Ti2CrAg (P4/mmm)

This crystal was built from Zr2MoAg (P4/mmm) by replacing Mo by Cr, then replacing Zr by Ti.

We optimised the atoms and lattice with plane-wave r2SCAN in VASP, keeping the symmetry. We then ran RPA@r2SCAN (VASP) on the result. For comparison we relaxed it with PBEsol (VASP).

Computing times, on virtual CPUs of a shared Intel Xeon server
Method | k-points | One run
r2SCAN (VASP) | 11×11×5 | not given
PBEsol (VASP) | 11×11×5 | not given
revTPSS (VASP) | 11×11×5 | not given
RPA@r2SCAN (VASP) | n/a | not given
PBEsol+DMFT (w2dynamics) | 18×18×8 | 11 min on 8 CPUs
One run is the wall time to compute the 4-atom cell from scratch, at fixed geometry with those k-points, plus any analysis of its bands, orbitals and charges, which differs between methods. The RPA's time for a cell covers about twenty starts of its program, on the primitive cell and several k-meshes, which count as one run. DMFT's k-points and times are for primitive cells, which can have fewer atoms, and one run covers its bands and all the iterations of its loop.

r2SCAN: This metal's shear constants change too much with the k-mesh or smearing to give. The properties listed below are for a state with no moment on Cr. The RPA's numerical error is about 5 meV per atom in a crystal with a clear gap and 15 in one without, or at times three times that, so it doesn't resolve smaller differences. Its formation energies count from magnetic elements whose own energies can be 0.1 to 0.2 eV per atom off. The density of states is a broadened average over interpolated bands, and can be 20% or more from the value at the Fermi level itself.

The crystal is tetragonal (P4/mmm). Its primitive cell in POSCAR format:
Ti2CrAg
1.0
-3.0499 0 0
0 -3.0499 0
0 0 6.6438
Ti Cr Ag
2 1 1
Direct
0 0 0.2111
0 0 0.7889
0.5 0.5 0
0.5 0.5 0.5

Formation energy (eV/atom): r2SCAN gives 0.052, PBEsol gives −0.042, RPA@r2SCAN gives 0.031
Volume per atom (Å³): r2SCAN gives 15.45, PBEsol gives 15.03
Bulk modulus (GPa): r2SCAN gives 136, PBEsol gives 140
Density of states at E_F (states/eV per atom): r2SCAN gives 0.86, PBEsol gives 0.91
Shear modulus (GPa): PBEsol gives 34
Debye temperature from elasticity (K): PBEsol gives 299

It has no band gap in r2SCAN, and the states at the Fermi level are mainly Ti d and Cr d. Dynamical mean-field theory (PBEsol+DMFT in w2dynamics; U = 4.5 eV and J = 0.7 eV on Cr d; U = 3.7 eV and J = 0.57 eV on Ti d) describes the paramagnet at 600 K. Such results depend on U and J. The paramagnet is a Fermi liquid. It has a mass enhancement of 1.2 and no large unscreened d moment.

At 0 K, PBEsol finds no imaginary vibration at the zone centre. In r2SCAN it is unstable against its elements.